SrPb3F8 (Pm-3m)

SrPb3F8 was modelled from PbF2 (Fm-3m) by replacing 25% of the Pb by Sr in an ordered pattern.

How was it computed?
PBEsol: plane-wave DFT (VASP), gave the structure
HSE06@PBE: hybrid DFT (GPAW), at the PBEsol geometry

Computing times, on virtual CPUs of a shared server
Method | k-points | One run
PBEsol (VASP) | 5×5×5 | not given
HSE06@PBE (GPAW) | 3×3×3 | 85 s on 4 CPUs
One run is the wall time to compute the 12-atom cell from scratch, at fixed geometry with those k-points, plus any analysis of its bands, orbitals and charges, which differs between methods.

The HSE06@PBE k-mesh misses a band edge, which was reached by a step of 0.12 eV along the PBEsol bands. Spin-orbit coupling is left out of the properties listed below, though the crystal holds Pb. The thermal expansion is from quasi-harmonic theory to first order, for the perfect crystal. Against 85 measured crystals, PBEsol's mean coefficient was typically 8% off in insulators and 12% in metals, mostly too low, and one time in ten a quarter off or more. The phonons were computed in supercells, with k-meshes of their own. The heat capacity is that of harmonic phonons and any free electrons at the static lattice, with the work of expansion. Against 97 measured crystals, PBEsol's heat capacity was typically 1.5% off, and one time in ten 5% or more.

Where are the atoms?
Cubic, Pm-3m (No. 221), with a = 5.862 Å
F 8g (0.247, 0.247, 0.247)
Sr 1a (0, 0, 0)
Pb 3c (0, 1/2, 1/2)

What does the calculation predict?
Band gap (eV): PBEsol gives 4.60, HSE06@PBE gives 5.96
Formation energy (eV/atom): PBEsol gives −2.764
Volume per atom (Å³): PBEsol gives 16.79
Mean linear thermal expansion coefficient at 300 K (10⁻⁶/K): PBEsol gives 22.9
Heat capacity at constant pressure at 300 K (J/(K·mol of atoms)): PBEsol gives 24.5

In PBEsol the gap is direct in this ordered cell; the valence edge is mainly F p and Pb s; the conduction edge is mainly Pb p.

What is known of its stability?
At 0 K, PBEsol finds no imaginary vibration at the zone centre.